Tetragonal NbW2Si6 from first principles

The starting structure is that of WSi2 (I4/mmm), with 1/3 of the W replaced by Nb in one ordered arrangement.

Method
r2SCAN: meta-GGA DFT (VASP), gave the structure
PBEsol: plane-wave DFT (VASP), relaxed for itself
PET-OMat-S: machine-learned potential, relaxed for itself

Computing times, on virtual CPUs of a shared Intel Xeon server
Method | k-points | One run
r2SCAN (VASP) | 9×9×9 | 2.5 min on 2 CPUs
PBEsol (VASP) | 9×9×9 | 2.3 min on 1 CPU
TM (VASP) | 9×9×9 | 5.2 min on 1 CPU
PET-OMat-S | n/a | under 1 s on 1 CPU
One run is the wall time to compute the 9-atom cell from scratch, at fixed geometry with those k-points, plus any analysis of its bands, orbitals and charges, which differs between methods.

The density of states is a broadened average over interpolated bands, and can be 20% or more from the value at the Fermi level itself.

Structure
{"space_group": "I4/mmm (No. 139)", "abc_angstrom": [3.227, 3.227, 23.824], "angles": [90, 90, 90], "sites": [["Si", "4e", 0, 0, 0.4427], ["Si", "4e", 0, 0, 0.1128], ["Si", "4e", 0, 0, 0.2221], ["Nb", "2a", 0, 0, 0], ["W", "4e", 0, 0, 0.3317]]}

Properties
Property | r2SCAN | PBEsol | PET-OMat-S
Formation energy (eV/atom) | −0.346 | −0.492 | −0.368
Volume per atom (Å³) | 13.79 | 13.70 | 14.04
Bulk modulus (GPa) | n/a | 216 | 196
Density of states at E_F (states/eV per atom) | 0.20 | 0.22 | n/a
Shear modulus (GPa) | n/a | 176 | 146
Debye temperature from elasticity (K) | n/a | 625 | 573
Highest phonon at Γ (cm⁻¹) | n/a | 427 | 414

It has no band gap in r2SCAN, and the states at the Fermi level are mainly W d and Nb d.

Stability
At 0 K, PBEsol finds no imaginary vibration at the zone centre.